Computed properties of TlRhSe2 (R-3m)

TlRhSe2 was modelled from KRhSe2 (R-3m) by replacing K by Tl.

PBEsol: plane-wave DFT (VASP), gave the structure
PET-OMat-S: machine-learned potential, relaxed for itself
r2SCAN: meta-GGA DFT (VASP), relaxed for itself
TASK: meta-GGA DFT (VASP), at the PBEsol geometry

Computing times, on virtual CPUs of a shared Intel Xeon server
Method | k-points | One run
PBEsol (VASP) | 11×11×11 | not given
r2SCAN (VASP) | 11×11×11 | not given
TASK (VASP) | 11×11×11 | not given
HSE06 (VASP) | 6×6×6 | not given
PET-OMat-S | n/a | under 1 s on 1 CPU
PBEsol+DMFT (w2dynamics) | 10×10×10 | 5.4 min on 8 CPUs
One run is the wall time to compute the 4-atom cell from scratch, at fixed geometry with those k-points, plus any analysis of its bands, orbitals and charges, which differs between methods. DMFT's k-points and times are for primitive cells, which can have fewer atoms, and one run covers its bands and all the iterations of its loop.

The Fermi velocity is from interpolated bands, which at times puts it 10 to 20% too low. TASK is a meta-GGA for band gaps, whose exchange depends strongly on the kinetic energy density, with LDA correlation. The density of states is a broadened average over interpolated bands, and can be 20% or more from the value at the Fermi level itself.

data_TlRhSe2
_symmetry_space_group_name_H-M 'R-3m'
_symmetry_Int_Tables_number 166
_cell_length_a 3.797
_cell_length_b 3.797
_cell_length_c 20.993
_cell_angle_alpha 90
_cell_angle_beta 90
_cell_angle_gamma 120
loop_
_atom_site_label
_atom_site_fract_x
_atom_site_fract_y
_atom_site_fract_z
Tl1 0 0 0
Se1 0 0 0.2242
Rh1 0 0 0.5

Formation energy (eV/atom): PBEsol gives −0.370, PET-OMat-S gives −0.387, r2SCAN gives −0.465
Volume per atom (Å³): PBEsol gives 21.85, PET-OMat-S gives 23.42, r2SCAN gives 22.85
Bulk modulus (GPa): PBEsol gives 62, PET-OMat-S gives 46, r2SCAN gives 60
Density of states at E_F (states/eV per atom): PBEsol gives 0.46, r2SCAN gives 0.30, TASK gives 0.21
Shear modulus (GPa): PBEsol gives 21, PET-OMat-S gives 21, r2SCAN gives 23
Debye temperature from elasticity (K): PBEsol gives 184, PET-OMat-S gives 185, r2SCAN gives 193
Highest phonon at Γ (cm⁻¹): PBEsol gives 225, PET-OMat-S gives 212, r2SCAN gives 215
Mean Fermi velocity (10⁵ m/s): PBEsol gives 3.9, r2SCAN gives 3.5, TASK gives 3.2

It has no band gap in PBEsol, and the states at the Fermi level are mainly Rh d and Se p. Dynamical mean-field theory (PBEsol+DMFT in w2dynamics; U = 4.5 eV and J = 0.67 eV on Rh d; a static U of 3 eV on Se p) describes the paramagnet at 600 K. Such results depend on U and J, and some true Mott insulators stay metals. The paramagnet is a Fermi liquid. It has a mass enhancement of 1.1 and no large unscreened d moment.

At 0 K, PBEsol finds no imaginary vibration at the zone centre.